Relaxed structures: MnNiZn2

Films of MnNiZn2 with (110) faces were cut to different thicknesses. Each has the bulk's composition, and bare surfaces. The in-plane lattice was held at the bulk's, and all atoms relaxed.

The (110) surface of MnNiZn2 (P4/mmm), 3.7 Å film, spin-polarized, relaxed in LDA (VASP):
8
Lattice="6.6704 0 0 0 3.7289 0 0 0 14.8561" pbc="T T F"
Zn 1.764 0 6.376
Zn 4.906 0 6.376
Mn 0 1.864 6.604
Ni 3.335 1.864 6.665
Ni 3.335 0 8.191
Mn 0 0 8.252
Zn 1.764 1.864 8.48
Zn 4.906 1.864 8.48

The (110) surface of MnNiZn2 (P4/mmm), 5.6 Å film, spin-polarized, relaxed in LDA (VASP):
12
Lattice="6.6704 0 0 0 3.7289 0 0 0 16.7122" pbc="T T F"
Zn 1.779 0 6.435
Zn 4.891 0 6.435
Mn 0 1.864 6.612
Ni 3.335 1.864 6.597
Mn 0 0 8.356
Ni 3.335 0 8.356
Zn 1.757 1.864 8.356
Zn 4.914 1.864 8.356
Mn 0 1.864 10.101
Ni 3.335 1.864 10.115
Zn 1.779 0 10.277
Zn 4.891 0 10.277

The (110) surface of MnNiZn2 (P4/mmm), 7.4 Å film, spin-polarized, relaxed in LDA (VASP):
16
Lattice="6.6704 0 0 0 3.7289 0 0 0 18.5683" pbc="T T F"
Zn 1.786 0 6.434
Zn 4.884 0 6.434
Mn 0 1.864 6.593
Ni 3.335 1.864 6.634
Mn 0 0 8.28
Ni 3.335 0 8.36
Zn 1.722 1.864 8.391
Zn 4.949 1.864 8.391
Zn 1.722 0 10.177
Zn 4.949 0 10.177
Ni 3.335 1.864 10.208
Mn 0 1.864 10.288
Ni 3.335 0 11.935
Mn 0 0 11.976
Zn 1.786 1.864 12.134
Zn 4.884 1.864 12.134
